Relaxed structures from a DFT study of Sr on Si's site in Si3N4 (P63/m)

They can include metastable forms and reference structures, such as a clean host or a free molecule. Learned potentials proposed many of the starting structures, and made any amorphous part.

A periodic cell (N48Si35Sr, charge +2), relaxed in HSE06:
84
Lattice="3.8028 -6.5866 5.8122 -7.6055 0 5.8122 -3.8028 -6.5866 -5.8122" pbc="T T T"
N -2.844 -8.754 -2.165
N -6.281 -6.439 -2.194
N -2.393 -4.563 -2.174
Si -1.429 -7.778 -2.15
N -1.064 -11.106 -0.851
Si -3.725 -9.264 -0.765
N -5.289 -8.596 -0.754
Si -6.181 -5.487 -0.767
Si -1.553 -5.026 -0.781
N -1.536 -6.767 -0.739
N -9.059 -6.743 -0.697
N -4.785 -4.462 -0.73
N -1.383 -2.017 -0.738
Sr -0.784 -9.349 0.673
N -7.663 -8.799 0.744
N -3.08 -8.487 0.716
Si -6.076 -8.137 0.717
Si -9.015 -7.738 0.732
Si -2.379 -6.909 0.736
N -6.186 -6.409 0.714
N -2.519 -4.948 0.745
Si -4.067 -3.961 0.725
N -3.766 -2.27 0.692
Si -2.206 -1.52 0.712
Si -5.401 -11.661 2.134
N -3.821 -10.97 2.123
Si -2.416 -12.032 2.172
Si -3.697 -9.264 2.2
N -5.278 -8.588 2.195
N -9.029 -6.817 2.207
N -1.521 -6.756 2.197
Si -6.216 -5.487 2.175
Si 1.378 -5.466 2.192
N -4.826 -4.458 2.189
N -7.57 -4.417 2.213
N 0.013 -4.396 2.16
Si -7.239 -2.725 2.213
Si 0.195 -2.67 2.177
N -1.416 -2.044 2.164
N -1.074 -11.08 2.268
Si -9.138 -5.116 2.277
Si -1.555 -5.022 2.284
N 0.015 -8.805 3.477
N -6.201 -11.167 3.587
Si -7.852 -10.59 3.638
Si -0.238 -10.551 3.57
N -2.741 -8.784 3.563
Si 1.602 -8.12 3.624
Si -1.359 -7.755 3.604
N -6.26 -6.413 3.638
N 1.299 -6.431 3.607
Si -4.048 -3.921 3.645
N -3.852 -2.216 3.62
Si -2.274 -1.553 3.6
Si -5.179 -1.128 3.647
Si -6.047 -8.129 3.65
N -2.443 -4.584 3.665
N -6.519 -2.221 3.682
N -7.64 -8.817 3.817
Si -5.302 -11.611 4.964
N -3.722 -10.989 5.035
Si -3.456 -9.298 5.034
N -4.998 -8.485 4.995
N -1.401 -6.822 5.068
Si -6.234 -5.468 5.08
Si 1.381 -5.453 5.072
Si -1.604 -5.087 5.103
N -4.84 -4.461 5.083
N -7.592 -4.399 5.131
N -0.023 -4.39 5.101
Si -7.383 -2.672 5.1
N -2.703 -8.825 6.527
Si -5.542 -8.035 6.517
Si -1.318 -7.76 6.529
N -6.223 -6.48 6.531
N 1.332 -6.419 6.527
N -2.459 -4.636 6.522
Si -4.038 -3.937 6.526
N -5.938 -10.946 6.558
N -6.611 -2.16 6.551
N -6.244 -9.809 7.004
N -1.419 -6.807 7.981
N -4.828 -4.456 7.954
N -4.929 -8.417 8.052

A periodic cell (N48Si35Sr, charge -1, net moment 1 μB), relaxed in HSE06:
84
Lattice="3.8028 -6.5866 5.8122 -7.6055 0 5.8122 -3.8028 -6.5866 -5.8122" pbc="T T T"
Sr -3.847 -6.127 -5.106
N -2.805 -8.727 -2.187
N -2.367 -4.54 -2.198
N -6.327 -6.413 -2.147
N -1.118 -11.108 -0.852
Si -3.596 -9.254 -0.73
N -5.177 -8.53 -0.733
N -9.041 -6.739 -0.703
N -1.478 -6.75 -0.74
Si -6.173 -5.427 -0.737
Si -1.594 -5.028 -0.742
N -4.747 -4.464 -0.712
N -1.356 -1.891 -0.712
N -7.581 -8.778 0.718
N -2.813 -8.733 0.719
N 0.032 -8.511 0.735
Si -5.993 -8.089 0.729
Si -8.91 -7.716 0.734
Si -1.442 -7.698 0.719
N -6.201 -6.37 0.736
N -2.389 -4.551 0.73
Si -4 -3.927 0.721
N -3.844 -2.205 0.731
Si -2.292 -1.523 0.721
Si -2.501 -11.981 2.228
Si -5.439 -11.626 2.196
N -3.866 -10.946 2.166
Si -3.593 -9.249 2.177
N -5.18 -8.534 2.184
N -1.475 -6.755 2.178
N -9.038 -6.745 2.174
Si -6.179 -5.432 2.193
Si 1.392 -5.427 2.181
Si -1.59 -5.04 2.184
Si -9.097 -4.95 2.158
N -4.775 -4.432 2.18
N 0.006 -4.373 2.175
Si 0.215 -2.669 2.183
Si -7.353 -2.641 2.197
N -1.363 -1.899 2.16
N -1.088 -11.141 2.306
N -7.494 -4.349 2.252
Si -0.222 -10.542 3.566
N -7.629 -8.771 3.639
N -0.014 -8.806 3.634
N -2.775 -8.725 3.613
Si -6.029 -8.118 3.644
Si 1.559 -8.113 3.611
Si -8.995 -7.715 3.634
Si -1.363 -7.731 3.613
N -6.196 -6.383 3.642
N 1.269 -6.415 3.592
N -2.432 -4.579 3.633
Si -4.017 -3.897 3.631
N -3.816 -2.187 3.625
Si -2.232 -1.507 3.639
N -6.219 -11.161 3.657
Si -7.857 -10.514 3.7
N -6.57 -2.132 3.661
Si -5.171 -1.107 3.65
N -3.694 -10.934 5.028
Si 1.294 -5.398 5.03
Si -5.298 -11.53 5.109
Si -3.55 -9.229 5.068
N -5.134 -8.537 5.068
N -1.427 -6.781 5.077
Si -6.219 -5.428 5.087
Si -1.629 -5.058 5.088
N -7.594 -4.373 5.109
N -4.83 -4.386 5.077
N -0.07 -4.362 5.077
Si -7.387 -2.665 5.089
N -5.983 -11.046 6.542
N -2.779 -8.731 6.541
Si -5.948 -8.129 6.538
Si -1.391 -7.709 6.539
N -6.149 -6.373 6.532
N 1.278 -6.379 6.535
N -2.461 -4.625 6.538
Si -4.026 -3.91 6.542
N -6.582 -2.111 6.544
N -5.125 -8.522 8.013
N -1.432 -6.769 7.998
N -4.82 -4.397 7.978

A periodic cell (N48Si35Sr, charge -2), relaxed in HSE06:
84
Lattice="3.8028 -6.5866 5.8122 -7.6055 0 5.8122 -3.8028 -6.5866 -5.8122" pbc="T T T"
Sr -3.855 -6.125 -5.111
N -2.808 -8.729 -2.183
N -2.362 -4.55 -2.196
N -6.346 -6.418 -2.14
N -1.118 -11.142 -0.866
Si -3.591 -9.245 -0.715
N -5.184 -8.531 -0.734
N -9.036 -6.755 -0.712
N -1.467 -6.759 -0.735
Si -6.175 -5.422 -0.737
Si -1.588 -5.049 -0.74
N -4.741 -4.475 -0.711
N -1.362 -1.887 -0.715
N -7.581 -8.777 0.709
N -2.824 -8.712 0.722
N 0.006 -8.653 0.738
Si -5.995 -8.085 0.733
Si -1.338 -7.764 0.725
Si -8.912 -7.719 0.735
N -6.205 -6.366 0.737
N -2.381 -4.551 0.73
Si -3.993 -3.934 0.718
N -3.847 -2.21 0.735
Si -2.296 -1.525 0.718
Si -2.511 -11.987 2.23
Si -5.439 -11.625 2.196
N -3.869 -10.942 2.165
Si -3.592 -9.237 2.169
N -5.188 -8.534 2.188
N -9.032 -6.761 2.182
N -1.475 -6.764 2.181
Si -6.18 -5.427 2.197
Si 1.404 -5.425 2.17
Si -1.583 -5.061 2.181
Si -9.09 -4.969 2.162
N -4.77 -4.437 2.177
N 0.007 -4.371 2.178
Si 0.214 -2.672 2.187
Si -7.385 -2.63 2.188
N -1.364 -1.894 2.16
N -1.086 -11.182 2.326
N -7.493 -4.345 2.255
Si -0.216 -10.547 3.562
N -7.627 -8.773 3.623
N -2.787 -8.725 3.617
Si 1.547 -8.116 3.598
Si -8.991 -7.721 3.65
Si -1.368 -7.734 3.607
N -6.19 -6.376 3.644
N 1.255 -6.418 3.583
N -2.427 -4.58 3.63
Si -4.01 -3.898 3.626
N -3.817 -2.191 3.611
Si -2.236 -1.507 3.64
Si -5.176 -1.116 3.642
N -6.217 -11.17 3.66
Si -7.852 -10.51 3.71
N -0.022 -8.814 3.662
Si -6.032 -8.115 3.656
N -6.583 -2.128 3.653
N -3.693 -10.929 5.023
Si 1.286 -5.407 5.022
Si -5.29 -11.546 5.108
Si -3.58 -9.216 5.072
N -5.157 -8.533 5.08
N -1.432 -6.782 5.078
Si -6.207 -5.422 5.097
Si -1.628 -5.059 5.087
N -7.593 -4.37 5.106
N -4.826 -4.366 5.068
N -0.072 -4.359 5.079
Si -7.394 -2.665 5.085
N -5.96 -11.108 6.543
N -2.786 -8.731 6.541
Si -6.075 -8.127 6.538
Si -1.398 -7.716 6.535
N 1.266 -6.384 6.535
N -6.096 -6.335 6.53
N -2.463 -4.627 6.537
Si -4.027 -3.908 6.544
N -6.587 -2.11 6.543
N -5.15 -8.52 8.002
N -1.434 -6.771 7.994
N -4.816 -4.379 7.986

A periodic cell (N48Si35Sr, charge -1, net moment 1 μB), relaxed in HSE06:
84
Lattice="3.8028 -6.5866 5.8122 -7.6055 0 5.8122 -3.8028 -6.5866 -5.8122" pbc="T T T"
Sr -3.842 -6.128 -5.103
N -2.811 -8.725 -2.182
N -2.365 -4.56 -2.196
N -6.338 -6.415 -2.144
N -1.123 -11.13 -0.851
Si -3.602 -9.25 -0.724
N -5.186 -8.531 -0.732
N -9.031 -6.759 -0.71
N -1.447 -6.76 -0.731
Si -6.176 -5.422 -0.74
Si -1.586 -5.036 -0.739
N -4.745 -4.464 -0.72
N -1.368 -1.891 -0.716
N -7.579 -8.777 0.734
N -2.83 -8.717 0.724
N 0.01 -8.657 0.728
Si -5.996 -8.081 0.732
Si -8.912 -7.722 0.735
Si -1.417 -7.719 0.722
N -6.2 -6.363 0.735
N -2.388 -4.561 0.729
Si -3.997 -3.935 0.713
N -3.848 -2.212 0.709
Si -2.3 -1.523 0.719
Si -2.512 -11.987 2.227
Si -5.441 -11.631 2.195
N -3.872 -10.944 2.165
Si -3.601 -9.246 2.178
N -5.192 -8.534 2.19
N -9.021 -6.767 2.187
N -1.448 -6.766 2.175
Si -6.179 -5.423 2.192
Si 1.404 -5.41 2.183
Si -9.09 -4.974 2.16
Si -1.582 -5.049 2.179
N -4.773 -4.431 2.174
N 0.007 -4.368 2.177
Si 0.209 -2.666 2.185
Si -7.373 -2.636 2.189
N -1.369 -1.896 2.157
N -1.094 -11.165 2.308
N -7.496 -4.345 2.256
Si -0.218 -10.56 3.552
N -0.019 -8.81 3.564
N -2.793 -8.718 3.619
Si 1.556 -8.104 3.607
Si -8.998 -7.724 3.646
Si -1.376 -7.735 3.611
N -6.188 -6.372 3.643
N 1.265 -6.411 3.588
N -2.431 -4.595 3.626
Si -4.01 -3.898 3.624
N -3.815 -2.192 3.613
Si -2.236 -1.505 3.639
Si -5.175 -1.118 3.642
N -6.215 -11.173 3.662
Si -7.847 -10.524 3.72
N -7.622 -8.771 3.718
Si -6.025 -8.102 3.652
N -6.588 -2.124 3.652
N -3.697 -10.931 5.024
Si 1.283 -5.402 5.031
Si -5.292 -11.554 5.113
Si -3.571 -9.225 5.076
N -5.156 -8.529 5.082
N -1.425 -6.786 5.073
Si -6.206 -5.41 5.09
Si -1.631 -5.063 5.087
N -7.592 -4.368 5.109
N -4.826 -4.364 5.072
N -0.076 -4.359 5.079
Si -7.394 -2.663 5.085
N -5.966 -11.101 6.546
N -2.789 -8.725 6.54
Si -5.985 -8.081 6.54
Si -1.396 -7.714 6.536
N 1.268 -6.383 6.534
N -6.11 -6.331 6.535
N -2.465 -4.634 6.537
Si -4.023 -3.907 6.546
N -6.589 -2.11 6.543
N -5.151 -8.518 8.003
N -1.43 -6.774 7.994
N -4.815 -4.371 7.992

A periodic cell (N48Si35Sr, net moment 2 μB), relaxed in HSE06:
84
Lattice="3.8028 -6.5866 5.8122 -7.6055 0 5.8122 -3.8028 -6.5866 -5.8122" pbc="T T T"
Sr -3.831 -6.2 -5.179
N -2.807 -8.726 -2.192
N -6.244 -6.374 -2.185
N -2.364 -4.559 -2.197
N -1.122 -11.104 -0.822
Si -3.6 -9.245 -0.735
N -5.177 -8.513 -0.742
N -1.458 -6.758 -0.738
N -9.015 -6.748 -0.719
Si -6.172 -5.4 -0.737
Si -1.579 -5.039 -0.736
N -4.743 -4.443 -0.719
N -1.355 -1.887 -0.722
N -7.571 -8.772 0.729
N -2.823 -8.723 0.717
Si -5.994 -8.071 0.72
Si -8.899 -7.719 0.727
Si -1.422 -7.713 0.711
N -6.195 -6.351 0.721
N -2.387 -4.555 0.725
Si -3.993 -3.924 0.728
N -3.846 -2.203 0.711
Si -2.293 -1.535 0.709
N -0.003 -8.664 0.827
Si -9.095 -4.97 2.146
N -1.354 -1.893 2.141
Si -2.592 -12.011 2.175
Si -5.458 -11.62 2.189
N -3.881 -10.921 2.152
Si -3.616 -9.214 2.17
N -5.197 -8.518 2.183
N -9.029 -6.759 2.175
N -1.435 -6.763 2.165
Si -6.181 -5.416 2.188
Si 1.405 -5.411 2.169
Si -1.579 -5.041 2.176
N -4.779 -4.413 2.177
N 0.011 -4.368 2.168
N -7.504 -4.341 2.24
Si 0.225 -2.669 2.172
Si -7.369 -2.632 2.182
N -1.085 -11.217 2.361
Si -0.167 -10.506 3.62
N -0.01 -8.789 3.594
N -2.784 -8.722 3.608
Si -6.034 -8.096 3.646
Si 1.577 -8.09 3.603
Si -9.001 -7.716 3.636
Si -1.377 -7.719 3.608
N -6.19 -6.367 3.636
N 1.282 -6.399 3.586
N -2.431 -4.585 3.62
Si -4.009 -3.882 3.627
N -3.799 -2.166 3.611
N -6.578 -2.122 3.644
Si -2.209 -1.504 3.622
Si -5.174 -1.111 3.635
N -6.224 -11.169 3.66
Si -7.855 -10.511 3.72
N -7.628 -8.764 3.713
N -3.7 -10.923 5.014
Si 1.281 -5.388 5.014
Si -5.297 -11.541 5.107
Si -3.571 -9.214 5.07
N -5.165 -8.535 5.076
N -1.422 -6.777 5.069
Si -6.203 -5.411 5.084
Si -1.635 -5.055 5.081
N -7.59 -4.371 5.101
N -4.827 -4.355 5.072
N -0.078 -4.353 5.075
Si -7.38 -2.669 5.076
N -5.999 -11.1 6.538
N -2.787 -8.718 6.533
Si -5.987 -8.094 6.536
Si -1.395 -7.707 6.53
N 1.272 -6.381 6.517
N -6.121 -6.345 6.527
N -2.468 -4.627 6.531
Si -4.026 -3.9 6.546
N -6.573 -2.112 6.53
N -5.144 -8.514 8
N -1.404 -6.758 7.989
N -4.816 -4.37 7.994

A periodic cell (N48Si35Sr, charge +1, net moment 3 μB), relaxed in HSE06:
84
Lattice="3.8028 -6.5866 5.8122 -7.6055 0 5.8122 -3.8028 -6.5866 -5.8122" pbc="T T T"
Sr -3.816 -6.263 -5.1
N -2.795 -8.738 -2.179
N -6.237 -6.371 -2.178
N -2.372 -4.558 -2.194
N -1.111 -11.188 -0.902
Si -3.612 -9.217 -0.725
N -5.181 -8.504 -0.736
N -9.019 -6.752 -0.717
N -1.45 -6.753 -0.73
Si -6.176 -5.393 -0.73
Si -1.581 -5.032 -0.733
N -4.752 -4.426 -0.721
N -1.354 -1.891 -0.718
N -7.565 -8.771 0.734
N -2.81 -8.732 0.725
N -0.013 -8.706 0.703
Si -5.993 -8.062 0.728
Si -8.893 -7.721 0.729
Si -1.413 -7.704 0.719
N -6.196 -6.346 0.725
N -2.388 -4.55 0.728
Si -3.996 -3.923 0.728
N -3.845 -2.203 0.699
Si -2.29 -1.554 0.715
Si -9.098 -4.968 2.148
N -1.348 -1.891 2.147
Si -2.607 -12.01 2.197
Si -5.457 -11.629 2.181
N -3.887 -10.918 2.154
Si -3.618 -9.211 2.176
N -5.198 -8.515 2.19
N -9.03 -6.76 2.179
N -1.429 -6.756 2.172
Si -6.184 -5.409 2.19
Si 1.405 -5.398 2.159
Si -1.584 -5.038 2.178
N -4.783 -4.408 2.176
N 0.011 -4.37 2.186
N -7.509 -4.337 2.237
Si 0.231 -2.673 2.179
Si -7.368 -2.631 2.18
N -1.092 -11.21 2.357
N -0.008 -8.777 3.536
Si -7.806 -10.474 3.64
Si -0.17 -10.501 3.623
N -2.784 -8.721 3.612
Si 1.596 -8.101 3.603
Si -9.007 -7.703 3.642
Si -1.388 -7.715 3.606
N -6.195 -6.361 3.639
N 1.363 -6.375 3.613
N -2.431 -4.576 3.622
Si -4.014 -3.878 3.622
N -3.799 -2.164 3.61
N -6.584 -2.117 3.642
Si -2.212 -1.503 3.626
Si -5.176 -1.113 3.636
N -6.229 -11.183 3.654
N -7.626 -8.755 3.73
Si -6.018 -8.079 3.654
N -3.709 -10.923 5.016
Si -5.302 -11.552 5.118
Si -3.572 -9.214 5.073
N -5.161 -8.53 5.078
N -1.388 -6.769 5.066
Si -6.208 -5.407 5.086
Si 1.192 -5.432 5.054
Si -1.648 -5.049 5.08
N -7.593 -4.368 5.106
N -4.831 -4.352 5.067
N -0.084 -4.335 5.09
Si -7.373 -2.671 5.078
N -6.019 -11.123 6.541
N -2.788 -8.711 6.532
Si -5.998 -8.095 6.532
Si -1.393 -7.708 6.53
N 1.271 -6.384 6.533
N -6.128 -6.343 6.532
N -2.475 -4.634 6.53
Si -4.024 -3.894 6.527
N -6.567 -2.12 6.536
N -5.153 -8.52 7.991
N -1.394 -6.759 7.988
N -4.818 -4.355 7.982

A periodic cell (N48Si35Sr, charge +2, net moment 2 μB), relaxed in HSE06:
84
Lattice="3.8028 -6.5866 5.8122 -7.6055 0 5.8122 -3.8028 -6.5866 -5.8122" pbc="T T T"
N -2.845 -8.748 -2.163
Si -1.427 -7.776 -2.153
N -6.29 -6.438 -2.185
N -2.392 -4.539 -2.195
N -1.104 -11.062 -0.844
Si -3.72 -9.263 -0.758
N -1.554 -6.754 -0.752
Si -6.207 -5.484 -0.758
Si -1.56 -5.014 -0.788
N -5.283 -8.588 -0.746
N -9.043 -6.797 -0.708
N -4.805 -4.458 -0.722
N -1.383 -2.012 -0.727
Sr -0.743 -9.35 0.716
N -3.072 -8.491 0.719
Si -6.075 -8.136 0.724
Si -9.009 -7.76 0.735
Si -2.38 -6.912 0.731
N -6.203 -6.407 0.722
N -2.529 -4.951 0.742
Si -4.071 -3.964 0.732
N -3.771 -2.273 0.687
Si -2.21 -1.517 0.719
N -7.655 -8.812 0.757
Si -5.403 -11.672 2.146
N -3.826 -10.972 2.133
Si -2.419 -12.033 2.178
Si -3.695 -9.266 2.201
N -5.272 -8.578 2.204
N -9.034 -6.816 2.196
N -1.525 -6.76 2.192
Si -6.228 -5.474 2.178
Si 1.373 -5.463 2.207
N -4.827 -4.463 2.194
N -7.582 -4.403 2.208
N 0.006 -4.395 2.166
Si -7.259 -2.712 2.231
Si 0.192 -2.671 2.184
N -1.416 -2.04 2.169
N -1.074 -11.08 2.273
Si -9.134 -5.113 2.258
Si -1.56 -5.024 2.282
N 0.032 -8.811 3.439
N -6.216 -11.19 3.604
Si -0.251 -10.553 3.585
N -2.722 -8.804 3.561
Si 1.613 -8.095 3.634
Si -1.349 -7.759 3.6
N -6.282 -6.396 3.64
N 1.267 -6.417 3.629
N -3.838 -2.232 3.615
Si -2.269 -1.552 3.608
Si -5.17 -1.162 3.64
Si -7.861 -10.582 3.652
Si -6.047 -8.104 3.654
N -2.446 -4.597 3.668
Si -4.049 -3.933 3.652
N -6.501 -2.253 3.694
N -7.633 -8.809 3.828
Si -5.324 -11.688 4.968
N -3.764 -10.993 5.044
Si -3.459 -9.305 5.03
N -4.943 -8.382 4.979
N -1.404 -6.833 5.069
Si -6.239 -5.467 5.092
Si 1.364 -5.437 5.084
Si -1.609 -5.096 5.107
N -4.838 -4.469 5.093
N -7.598 -4.399 5.14
N -0.04 -4.384 5.112
Si -7.383 -2.674 5.108
N -6.032 -11.066 6.523
N -2.723 -8.823 6.534
Si -5.433 -7.989 6.548
Si -1.327 -7.766 6.532
N -6.216 -6.482 6.545
N 1.328 -6.415 6.534
N -2.461 -4.651 6.531
Si -4.036 -3.948 6.537
N -6.069 -9.778 6.599
N -6.61 -2.169 6.56
N -1.422 -6.82 7.987
N -4.831 -4.456 7.966
N -4.896 -8.329 8.112

A periodic cell (N48Si35Sr, charge +4), relaxed in DD-RSH-CAM:
84
Lattice="3.8028 -6.5866 5.8122 -7.6055 0 5.8122 -3.8028 -6.5866 -5.8122" pbc="T T T"
Sr -3.779 -6.433 -5.096
N -2.41 -4.533 -2.271
N -2.784 -8.762 -2.173
N -6.142 -6.335 -2.243
N -4.765 -4.363 -0.854
Si -3.658 -9.232 -0.761
N -5.191 -8.499 -0.752
N -1.528 -6.705 -0.758
Si -6.148 -5.4 -0.776
Si -1.607 -4.96 -0.792
N -9 -6.779 -0.704
N -1.34 -1.906 -0.725
N -1.143 -10.934 -0.43
N -0.75 -10.423 0.725
N -2.896 -8.686 0.721
Si -5.979 -8.055 0.726
Si -8.858 -7.749 0.735
Si -1.97 -7.323 0.712
N -6.137 -6.335 0.696
N -2.425 -4.583 0.697
Si -4.029 -3.909 0.665
N -3.853 -2.204 0.663
Si -2.29 -1.6 0.707
N -7.535 -8.775 0.769
N -1.141 -10.931 1.878
Si -2.613 -12.034 2.141
Si -9.087 -5 2.126
N -1.338 -1.919 2.131
Si -5.477 -11.643 2.214
N -3.888 -10.931 2.168
Si -3.658 -9.231 2.208
N -5.205 -8.506 2.215
N -9.021 -6.785 2.185
N -1.496 -6.703 2.171
Si -6.159 -5.407 2.168
Si 1.421 -5.34 2.233
Si -1.597 -4.959 2.19
N -7.509 -4.36 2.217
N -4.785 -4.376 2.15
N 0.01 -4.369 2.181
Si -7.29 -2.679 2.209
Si 0.244 -2.679 2.175
N 0.032 -8.698 3.449
Si -0.168 -10.401 3.489
N -2.731 -8.769 3.589
Si 1.628 -8.036 3.613
Si -9.008 -7.722 3.645
Si -1.382 -7.704 3.595
N -6.182 -6.329 3.644
N -2.432 -4.545 3.634
Si -4.013 -3.847 3.623
N -3.777 -2.143 3.596
Si -2.2 -1.481 3.603
Si -5.153 -1.121 3.642
N -6.255 -11.198 3.713
Si -6.013 -8.033 3.671
N 1.44 -6.309 3.672
N -6.532 -2.159 3.659
Si -7.782 -10.413 3.772
N -7.602 -8.715 3.84
N -3.705 -10.951 5.021
Si -5.287 -11.597 5.131
Si -3.499 -9.268 5.054
N -5.061 -8.468 5.067
N -1.387 -6.763 5.054
Si -6.201 -5.351 5.064
Si 1.196 -5.444 5.129
Si -1.662 -5.045 5.092
N -7.609 -4.365 5.092
N -4.821 -4.328 5.098
N -0.073 -4.345 5.109
Si -7.349 -2.678 5.08
N -6.041 -11.184 6.535
N -2.795 -8.695 6.532
Si -5.369 -7.779 6.544
Si -1.382 -7.693 6.527
N 1.291 -6.431 6.535
N -6.535 -2.154 6.541
N -6.092 -6.287 6.561
N -2.482 -4.649 6.56
Si -4.014 -3.881 6.585
N -5.043 -8.448 8.025
N -1.387 -6.762 7.997
N -4.807 -4.314 8.106

A periodic cell (N48Si35Sr, charge +3, net moment 1 μB), relaxed in DD-RSH-CAM:
84
Lattice="3.8028 -6.5866 5.8122 -7.6055 0 5.8122 -3.8028 -6.5866 -5.8122" pbc="T T T"
Sr -3.782 -6.356 -5.093
N -2.389 -4.544 -2.26
N -2.802 -8.744 -2.175
N -6.162 -6.335 -2.23
Si -3.672 -9.236 -0.764
N -5.209 -8.506 -0.755
Si -6.139 -5.401 -0.771
Si -1.601 -4.965 -0.784
N -4.75 -4.377 -0.845
N -9 -6.774 -0.704
N -1.505 -6.718 -0.75
N -1.346 -1.891 -0.724
N -1.103 -10.994 -0.515
N -0.832 -10.277 0.724
N -2.943 -8.668 0.72
Si -5.99 -8.06 0.726
Si -8.872 -7.744 0.734
Si -1.929 -7.375 0.712
N -6.139 -6.339 0.701
N -2.415 -4.573 0.699
Si -4.017 -3.904 0.662
N -3.847 -2.195 0.666
Si -2.291 -1.56 0.707
N -7.55 -8.777 0.765
N -1.094 -10.993 1.964
Si -9.071 -4.999 2.131
N -4.774 -4.381 2.148
N -1.349 -1.905 2.133
Si -2.558 -11.991 2.154
Si -5.465 -11.64 2.211
N -3.883 -10.934 2.165
Si -3.667 -9.237 2.209
N -5.219 -8.514 2.215
N -9.012 -6.786 2.188
N -1.477 -6.717 2.164
Si -6.15 -5.411 2.17
Si 1.415 -5.343 2.232
Si -1.596 -4.966 2.184
N -7.492 -4.361 2.233
N 0.009 -4.36 2.177
Si -7.29 -2.679 2.209
Si 0.229 -2.663 2.174
Si -0.175 -10.447 3.459
N 0.028 -8.725 3.455
N -2.748 -8.75 3.588
Si 1.612 -8.041 3.615
Si -9.005 -7.731 3.643
Si -1.375 -7.716 3.597
N -6.181 -6.339 3.644
N -2.434 -4.563 3.63
Si -4.009 -3.854 3.622
N -3.786 -2.147 3.597
Si -2.212 -1.472 3.602
Si -5.159 -1.116 3.642
N -6.234 -11.191 3.705
Si -6.027 -8.051 3.669
N 1.41 -6.318 3.659
N -6.54 -2.151 3.661
Si -7.795 -10.456 3.802
N -7.61 -8.738 3.83
N -3.691 -10.948 5.016
Si -5.275 -11.588 5.128
Si -3.497 -9.266 5.053
N -5.068 -8.474 5.069
N -1.401 -6.772 5.053
Si -6.202 -5.355 5.06
Si 1.243 -5.404 5.115
Si -1.653 -5.053 5.09
N -7.603 -4.36 5.097
N -4.817 -4.338 5.098
N -0.075 -4.348 5.098
Si -7.362 -2.665 5.083
N -6.002 -11.164 6.539
N -2.792 -8.7 6.533
Si -5.393 -7.794 6.545
Si -1.383 -7.692 6.528
N 1.291 -6.4 6.535
N -6.553 -2.135 6.542
N -6.105 -6.297 6.557
N -2.476 -4.648 6.555
Si -4.012 -3.889 6.589
N -5.048 -8.451 8.026
N -1.407 -6.766 7.997
N -4.802 -4.333 8.098

A periodic cell (N48Si35Sr, charge +2), relaxed in DD-RSH-CAM:
84
Lattice="3.8028 -6.5866 5.8122 -7.6055 0 5.8122 -3.8028 -6.5866 -5.8122" pbc="T T T"
N -2.853 -8.752 -2.166
Si -1.436 -7.784 -2.151
N -6.279 -6.434 -2.189
N -2.387 -4.572 -2.175
N -1.083 -11.085 -0.867
Si -3.733 -9.263 -0.765
N -5.292 -8.589 -0.752
Si -6.174 -5.48 -0.766
Si -1.549 -5.034 -0.781
N -9.054 -6.753 -0.7
N -1.541 -6.773 -0.738
N -4.775 -4.463 -0.726
N -1.388 -2.01 -0.737
Sr -0.784 -9.36 0.678
N -7.66 -8.799 0.742
N -3.084 -8.494 0.719
Si -6.08 -8.129 0.719
Si -9.017 -7.747 0.73
Si -2.381 -6.915 0.737
N -6.182 -6.402 0.717
N -2.512 -4.949 0.745
Si -4.058 -3.957 0.726
N -3.767 -2.266 0.693
Si -2.21 -1.512 0.712
N -3.825 -10.97 2.124
Si -2.417 -12.028 2.177
Si -3.707 -9.265 2.202
N -5.284 -8.582 2.198
N -9.027 -6.825 2.205
N -1.527 -6.764 2.198
Si -6.205 -5.478 2.176
Si 1.385 -5.457 2.194
N -4.813 -4.456 2.188
N -7.563 -4.416 2.214
N 0.012 -4.396 2.163
Si -7.252 -2.719 2.217
Si 0.187 -2.67 2.177
N -1.419 -2.035 2.164
N -1.085 -11.071 2.286
Si -9.124 -5.126 2.282
Si -1.55 -5.032 2.284
N 0.015 -8.803 3.476
N -6.204 -11.176 3.586
Si -7.85 -10.586 3.635
Si -0.229 -10.551 3.574
N -2.754 -8.78 3.565
Si 1.6 -8.111 3.624
Si -1.366 -7.762 3.607
N -6.248 -6.403 3.639
N 1.301 -6.425 3.605
Si -4.037 -3.92 3.644
N -3.848 -2.217 3.618
Si -2.275 -1.545 3.602
Si -5.181 -1.14 3.645
Si -6.052 -8.119 3.651
N -2.436 -4.591 3.663
N -6.527 -2.22 3.682
N -7.641 -8.814 3.815
Si -5.291 -11.626 4.952
N -3.719 -10.987 5.031
Si -3.466 -9.296 5.034
N -5.009 -8.488 5
N -1.403 -6.829 5.07
Si -6.226 -5.456 5.079
Si 1.377 -5.445 5.068
Si -1.603 -5.094 5.104
N -4.834 -4.451 5.08
N -7.592 -4.399 5.129
N -0.03 -4.388 5.102
Si -7.391 -2.671 5.1
N -2.716 -8.823 6.528
Si -5.534 -8.021 6.521
Si -1.327 -7.767 6.531
N -6.21 -6.466 6.529
N 1.341 -6.408 6.526
N -2.458 -4.646 6.522
Si -4.031 -3.936 6.524
N -5.915 -10.971 6.553
N -6.616 -2.163 6.551
N -6.244 -9.858 6.984
Si -1.597 -5.082 7.946
N -4.823 -4.449 7.95
N -1.417 -6.813 7.982
N -4.938 -8.411 8.053
